Computed properties of La4Mn3NiSi4 (Pmm2)

This crystal was built from La4Mn3FeSi4 (Pmm2; itself made from LaMnSi by substitution) by replacing Fe by Ni.

Method
The geometry is from PBEsol (VASP, 500 eV cutoff) under symmetry constraints. Values from the machine-learned potential MACE-MPA-0 follow a separate relaxation.

Computing times, on virtual CPUs of a shared server
Method | k-points | One run
PBEsol (VASP) | 7×4×4 | 5.8 min on 16 CPUs
MACE-MPA-0 | n/a | under 1 s on 1 CPU
One run is the wall time to compute the 12-atom cell from scratch, at fixed geometry with those k-points, plus any analysis of its bands, orbitals and charges, which differs between methods.

The density of states is a broadened average over interpolated bands, and can be 20% or more from the value at the Fermi level itself. The formation energy's elemental references include antiferromagnetic fcc Mn. The spins were started parallel, and another order may lie lower.

Properties
Property | PBEsol | MACE-MPA-0
Formation energy (eV/atom) | −0.576 | −0.577
Spin moment per atom (μB) | 0.25 | n/a
Volume per atom (Å³) | 19.46 | 20.78
Bulk modulus (GPa) | n/a | 43
Density of states within 0.4 eV of E_F (states/eV per atom) | 0.93 | n/a

It has no band gap in PBEsol, and the states at the Fermi level are mainly Mn d and La d. PBEsol in the program GPAW has no result, as it didn't converge within the allowed steps.

Stability
At 0 K, MACE-MPA-0 finds no imaginary vibration in a supercell of 24 atoms.

Structure
The crystal is orthorhombic (Pmm2). Its primitive cell in extended XYZ format, in Å:
12
Lattice="4.0618 0 0 0 8.1118 0 0 0 7.0875" pbc="T T T"
Si 2.031 0 1.186
Si 0 2.048 5.892
Si 2.031 4.056 1.193
Si 0 6.063 5.892
Mn 0 0 7.077
Mn 2.031 2.031 7.085
Mn 2.031 6.081 7.085
Ni 0 4.056 0.016
La 2.031 0 4.866
La 0 2.019 2.254
La 2.031 4.056 4.812
La 0 6.092 2.254